Relaxed structures: SnSb3

One point defect at a time was put into SnSb3: Sn vacancy; Sb vacancy (next to 6 Sb); H interstitial. The perfect cell has 32 atoms. Its lattice was held, and the atoms relaxed.

SnSb3 (Pmm2), relaxed in r2SCAN:
{"group": "Pmm2", "cell": {"a": 4.323, "b": 6.048, "c": 4.701}, "sites": [["Sb", "1b", 0, 0.5, 0.101], ["Sb", "1c", 0.5, 0, 0.5885], ["Sb", "1d", 0.5, 0.5, 0.5105], ["Sn", "1a", 0, 0, 0.0083]]}

A neutral Sn vacancy in SnSb3 (Pmm2), 32-atom cell, relaxed in r2SCAN:
{"group": "Fmm2", "cell": {"a": 12.097, "b": 17.292, "c": 18.803}, "sites": [["Sb", "8b", 0.25, 0.25, 0.0256], ["Sb", "8b", 0.25, 0.25, 0.2746], ["Sb", "8c", 0, 0.1224, 0.1512], ["Sb", "8c", 0, 0.1233, 0.6478], ["Sb", "8c", 0, 0.1262, 0.3984], ["Sb", "8c", 0, 0.1431, 0.8818], ["Sb", "8d", 0.2438, 0, 0.5256], ["Sb", "8d", 0.2492, 0, 0.7762], ["Sb", "16e", 0.249, 0.1242, 0.6278], ["Sb", "16e", 0.2495, 0.1258, 0.8778], ["Sn", "4a", 0, 0, 0.2579], ["Sn", "4a", 0, 0, 0.4993], ["Sn", "4a", 0, 0, 0.7539], ["Sn", "8c", 0, 0.2462, 0.7519], ["Sn", "8c", 0, 0.2488, 0.0027]]}

A neutral Sn vacancy in SnSb3 (Pmm2), 32-atom cell, relaxed in PBEsol (doubtful: it relaxed to a cell whose proportions differ from the given one's by over 8%):
{"group": "Fmm2", "cell": {"a": 12.156, "b": 17.231, "c": 17.396}, "sites": [["Sb", "8b", 0.25, 0.25, 0.0202], ["Sb", "8b", 0.25, 0.25, 0.2668], ["Sb", "8c", 0, 0.1207, 0.1394], ["Sb", "8c", 0, 0.1243, 0.6412], ["Sb", "8c", 0, 0.1268, 0.3908], ["Sb", "8c", 0, 0.1334, 0.8838], ["Sb", "8d", 0.2475, 0, 0.5169], ["Sb", "8d", 0.2497, 0, 0.7703], ["Sb", "16e", 0.2495, 0.1259, 0.8842], ["Sb", "16e", 0.2499, 0.1236, 0.6338], ["Sn", "4a", 0, 0, 0.2637], ["Sn", "4a", 0, 0, 0.5086], ["Sn", "4a", 0, 0, 0.7632], ["Sn", "8c", 0, 0.2481, 0.2569], ["Sn", "8c", 0, 0.249, 0.0124]]}

A neutral Sb vacancy (next to 6 Sb) in SnSb3 (Pmm2), 32-atom cell, relaxed in r2SCAN:
{"group": "Fmm2", "cell": {"a": 12.097, "b": 17.292, "c": 18.803}, "sites": [["Sb", "4a", 0, 0, 0.2546], ["Sb", "4a", 0, 0, 0.5021], ["Sb", "4a", 0, 0, 0.7526], ["Sb", "8b", 0.25, 0.25, 0.0204], ["Sb", "8b", 0.25, 0.25, 0.269], ["Sb", "8c", 0, 0.1054, 0.9206], ["Sb", "8c", 0, 0.1253, 0.1517], ["Sb", "8c", 0, 0.1253, 0.6502], ["Sb", "8c", 0, 0.1263, 0.3984], ["Sb", "8c", 0, 0.2477, 0.0006], ["Sb", "8c", 0, 0.2494, 0.2545], ["Sb", "8d", 0.2477, 0, 0.0174], ["Sb", "8d", 0.2495, 0, 0.7707], ["Sn", "16e", 0.2423, 0.1257, 0.8742], ["Sn", "16e", 0.2499, 0.1229, 0.6231]]}

A neutral Sb vacancy (next to 6 Sb) in SnSb3 (Pmm2), 32-atom cell, relaxed in PBEsol (doubtful: it relaxed to a cell whose proportions differ from the given one's by over 8%):
{"group": "Fmm2", "cell": {"a": 12.156, "b": 17.231, "c": 17.396}, "sites": [["Sb", "4a", 0, 0, 0.2576], ["Sb", "4a", 0, 0, 0.5105], ["Sb", "4a", 0, 0, 0.756], ["Sb", "8b", 0.25, 0.25, 0.0124], ["Sb", "8b", 0.25, 0.25, 0.2615], ["Sb", "8c", 0, 0.1129, 0.8998], ["Sb", "8c", 0, 0.1235, 0.3927], ["Sb", "8c", 0, 0.127, 0.6423], ["Sb", "8c", 0, 0.1335, 0.1485], ["Sb", "8c", 0, 0.2426, 0.7681], ["Sb", "8c", 0, 0.2462, 0.0067], ["Sb", "8d", 0.247, 0, 0.0106], ["Sb", "8d", 0.2497, 0, 0.2622], ["Sn", "16e", 0.2483, 0.1239, 0.1336], ["Sn", "16e", 0.2486, 0.1252, 0.8844]]}

A neutral H interstitial in SnSb3 (Pmm2), 32-atom cell, relaxed in r2SCAN:
33
Lattice="-8.646 6.0483 0 8.646 6.0483 0 0 -6.0483 -9.4013" pbc="T T T"
Sb 0.007 -3.089 -9.333
Sb -4.339 2.983 -9.337
Sb 0.016 2.983 -9.337
Sb 4.316 2.96 -9.333
Sn -4.552 -0.042 -9.022
Sn 0.229 -0.042 -9.022
Sn 4.333 -0.054 -8.901
Sn -0.01 5.994 -8.901
Sb -2.162 -0.217 -7.304
Sb 2.205 -0.007 -6.895
Sb -2.162 5.906 -6.928
Sb 2.118 6.041 -6.895
Sb -6.487 2.936 -6.559
Sb 2.164 2.936 -6.559
Sb -2.162 3.028 -6.6
Sb 6.485 3.001 -6.587
H -2.162 0.142 -5.597
Sb -4.31 2.973 -4.652
Sb -0.013 2.973 -4.652
Sb 4.331 3.008 -4.641
Sb -0.008 9.057 -4.641
Sn -4.29 6.016 -4.202
Sn -0.033 6.016 -4.202
Sn 0.031 -0.033 -4.135
Sn 4.292 6.016 -4.135
Sb -6.457 5.99 -2.222
Sb -2.162 6.015 -2.212
Sb 2.134 5.99 -2.222
Sb 6.485 6.016 -2.195
Sb 2.156 2.993 -1.869
Sb 2.167 9.041 -1.869
Sb -2.162 2.942 -1.85
Sb -2.162 8.981 -1.846

A neutral H interstitial in SnSb3 (Pmm2), 32-atom cell, relaxed in PBEsol (doubtful: it relaxed to a cell whose proportions differ from the given one's by over 8%):
33
Lattice="-8.6156 6.078 0 8.6156 6.078 0 0 -6.078 -8.698" pbc="T T T"
Sb 0.015 -3.098 -8.505
Sb -4.324 2.982 -8.503
Sb 0.016 2.982 -8.503
Sb 4.293 2.98 -8.505
Sn -4.455 -0.006 -8.438
Sn 0.147 -0.006 -8.438
Sn 4.312 -0.012 -8.428
Sn -0.004 6.066 -8.428
Sb -2.154 -0.122 -6.55
Sb 2.2 -0.102 -6.269
Sb -2.154 3.017 -6.264
Sb 6.462 3.021 -6.253
Sb -2.154 5.961 -6.304
Sb 2.108 5.976 -6.269
Sb -6.459 3.036 -6.214
Sb 2.151 3.036 -6.214
H -2.154 -0.002 -4.735
Sb -4.29 2.968 -4.158
Sb -0.017 2.968 -4.158
Sb 4.325 2.985 -4.156
Sb -0.017 9.063 -4.156
Sn 0.088 -0.022 -4.026
Sn -4.253 6.059 -4.036
Sn -0.055 6.059 -4.036
Sn 4.22 6.056 -4.026
Sb -6.464 5.973 -1.958
Sb 2.156 5.973 -1.958
Sb -2.154 3.037 -1.862
Sb 2.151 3.031 -1.903
Sb -2.154 5.981 -1.872
Sb 6.462 5.978 -1.945
Sb -2.154 9.112 -1.869
Sb 2.157 9.109 -1.903
